Relaxed structures: Au

In pure Au, a fraction x of the Au atoms was replaced by Pt. Every composition used one cell of 4 atoms, and the atoms and the lattice relaxed.

PtAu (P4/mmm), relaxed in SCAN (VASP):
{"group": "P4/mmm", "cell": {"a": 2.791, "c": 4.077}, "sites": [["Au", "1d", 0.5, 0.5, 0.5], ["Pt", "1a", 0, 0, 0]]}
